Relaxed structures: ZnIn2O4

One point defect at a time was put into ZnIn2O4: Zn vacancy; In vacancy; Zn-on-In antisite. The perfect cell has 28 atoms. Its lattice was held, and the atoms relaxed.

A neutral Zn-on-In antisite in ZnIn2O4 (Fd-3m), 28-atom cell, spin-polarized, relaxed in PBEsol:
{"group": "P2/m", "cell": {"a": 6.309, "b": 6.309, "c": 8.922, "beta": 90.0}, "sites": [["In", "1a", 0, 0, 0], ["In", "1d", 0.5, 0, 0], ["In", "1f", 0, 0.5, 0.5], ["In", "4o", 0.2569, 0.2513, 0.2539], ["O", "2m", 0.0155, 0, 0.2463], ["O", "2m", 0.4921, 0, 0.2439], ["O", "2n", 0.0161, 0.5, 0.2558], ["O", "2n", 0.4957, 0.5, 0.2647], ["O", "4o", 0.2506, 0.2401, 0.007], ["O", "4o", 0.2566, 0.2662, 0.4971], ["Zn", "1h", 0.5, 0.5, 0.5], ["Zn", "2m", 0.2504, 0, 0.6227], ["Zn", "2n", 0.2477, 0.5, 0.8713]]}
